Relaxed structures: In3GaTe4

A uniaxial stress strained a sheet of In3GaTe4 along a shortest lattice vector. Positive strain is tensile. The atoms and the rest of the lattice relaxed, so that the only stress is the imposed one.

A sheet of In3GaTe4, -1.5% uniaxial strain along a shortest lattice vector, relaxed in r2SCAN (VASP):
8
Lattice="4.2063 0 0 0 7.4324 0 0 0 18.6755" pbc="T T F"
Te 2.103 3.816 6.558
Te 0 7.339 6.703
Ga 2.103 6.138 7.914
In 0 2.498 7.952
In 2.103 6.147 10.549
In 0 2.485 10.722
Te 0 7.392 11.993
Te 2.103 3.76 12.112

A sheet of In3GaTe4, -1.5% uniaxial strain along a shortest lattice vector, relaxed in PBEsol (VASP):
8
Lattice="4.162 0 0 0 7.352 0 0 0 18.6755" pbc="T T F"
Te 2.081 3.776 6.556
Te 0 7.262 6.694
Ga 2.081 6.075 7.922
In 0 2.47 7.964
In 2.081 6.08 10.538
In 0 2.455 10.714
Te 0 7.306 12.001
Te 2.081 3.723 12.114

A sheet of In3GaTe4, -0.75% uniaxial strain along a shortest lattice vector, relaxed in r2SCAN (VASP):
8
Lattice="4.2384 0 0 0 7.4191 0 0 0 18.6755" pbc="T T F"
Te 2.119 3.805 6.563
Te 0 7.322 6.708
Ga 2.119 6.129 7.915
In 0 2.497 7.951
In 2.119 6.141 10.551
In 0 2.486 10.722
Te 0 7.376 11.987
Te 2.119 3.749 12.107

A sheet of In3GaTe4, -0.75% uniaxial strain along a shortest lattice vector, relaxed in PBEsol (VASP):
8
Lattice="4.1937 0 0 0 7.3381 0 0 0 18.6755" pbc="T T F"
Te 2.097 3.765 6.562
Te 0 7.243 6.7
Ga 2.097 6.067 7.924
In 0 2.469 7.962
In 2.097 6.074 10.541
In 0 2.455 10.713
Te 0 7.289 11.995
Te 2.097 3.711 12.108

A sheet of In3GaTe4, +0.75% uniaxial strain along a shortest lattice vector, relaxed in r2SCAN (VASP):
8
Lattice="4.3024 0 0 0 7.3909 0 0 0 18.6755" pbc="T T F"
Te 2.151 3.785 6.575
Te 0 7.287 6.72
In 0 2.495 7.947
Ga 2.151 6.113 7.919
In 2.151 6.126 10.555
In 0 2.486 10.72
Te 0 7.341 11.975
Te 2.151 3.723 12.095

A sheet of In3GaTe4, +0.75% uniaxial strain along a shortest lattice vector, relaxed in PBEsol (VASP):
8
Lattice="4.2571 0 0 0 7.3094 0 0 0 18.6755" pbc="T T F"
Te 2.129 3.743 6.572
Te 0 7.206 6.713
Ga 2.129 6.048 7.928
In 0 2.467 7.957
In 2.129 6.059 10.545
In 0 2.457 10.71
Te 0 7.255 11.982
Te 2.129 3.686 12.097

A sheet of In3GaTe4, +1.5% uniaxial strain along a shortest lattice vector, relaxed in r2SCAN (VASP):
8
Lattice="4.3344 0 0 0 7.3759 0 0 0 18.6755" pbc="T T F"
Te 2.167 3.774 6.581
Te 0 7.269 6.725
In 0 2.493 7.945
Ga 2.167 6.104 7.92
In 2.167 6.117 10.557
In 0 2.485 10.719
Te 0 7.322 11.969
Te 2.167 3.711 12.089

A sheet of In3GaTe4, +1.5% uniaxial strain along a shortest lattice vector, relaxed in PBEsol (VASP):
8
Lattice="4.2888 0 0 0 7.2949 0 0 0 18.6755" pbc="T T F"
Te 2.144 3.733 6.577
Te 0 7.187 6.72
Ga 2.144 6.038 7.93
In 0 2.467 7.955
In 2.144 6.05 10.547
In 0 2.458 10.708
Te 0 7.238 11.974
Te 2.144 3.673 12.092

A sheet of In3GaTe4, +1.5% uniaxial strain along a shortest lattice vector, other dimensions held, relaxed in r2SCAN (VASP):
8
Lattice="4.3344 0 0 0 7.4048 0 0 0 18.6755" pbc="T T F"
Te 2.167 3.792 6.584
Te 0 7.297 6.728
In 0 2.501 7.943
Ga 2.167 6.126 7.922
In 2.167 6.141 10.56
In 0 2.492 10.717
Te 0 7.354 11.966
Te 2.167 3.726 12.083

A sheet of In3GaTe4, +1.5% uniaxial strain along a shortest lattice vector, other dimensions held, relaxed in PBEsol (VASP):
8
Lattice="4.2888 0 0 0 7.3238 0 0 0 18.6755" pbc="T T F"
Te 2.144 3.751 6.582
Te 0 7.216 6.723
Ga 2.144 6.062 7.931
In 0 2.473 7.954
In 2.144 6.074 10.549
In 0 2.464 10.707
Te 0 7.269 11.973
Te 2.144 3.688 12.086
